Monoclinic HfZrTi2N4 from first principles

The starting structure is that of TiN (Fm-3m), with 1/4 of the Ti replaced by Zr and 1/4 of the Ti replaced by Hf in one ordered arrangement.

PBEsol: plane-wave DFT (VASP), gave the structure
PET-MAD-S 1.6: machine-learned potential, relaxed for itself

Computing times, on virtual CPUs of a shared server
Method | k-points | One run
PBEsol (VASP) | 12×12×7 | 2.7 min on 4 CPUs
r2SCAN (VASP) | 12×12×7 | 4.3 min on 16 CPUs
PET-MAD-S 1.6 | n/a | 1 s on 1 CPU
One run is the wall time to compute the 8-atom cell from scratch, at fixed geometry with those k-points, plus any analysis of its bands, orbitals and charges, which differs between methods.

The density of states is a broadened average over interpolated bands, and can be 20% or more from the value at the Fermi level itself.

The crystal is monoclinic (Cm). Its primitive cell in extended XYZ format, in Å:
8
Lattice="-1.5494 -5.1337 0.0006 1.5494 -5.1337 0.0006 0 0.9274 5.2992" pbc="T T T"
N 0 -1.004 1.936
N 0 -5.579 4.693
N 0 -8.373 3.328
N 0 -3.727 0.641
Ti 0 -0.042 0.04
Ti 0 -7.43 1.293
Zr 0 -4.662 2.612
Hf 0 -1.872 4.007

At 0 K, PET-MAD-S 1.6 finds no imaginary vibration in a supercell of 64 atoms.

Formation energy (eV/atom): PBEsol gives −1.927, PET-MAD-S 1.6 gives −1.940
Volume per atom (Å³): PBEsol gives 10.54, PET-MAD-S 1.6 gives 10.81
Bulk modulus (GPa): PET-MAD-S 1.6 gives 227
Density of states at E_F (states/eV per atom): PBEsol gives 0.39

It has no band gap in PBEsol, and the states at the Fermi level are mainly Ti d.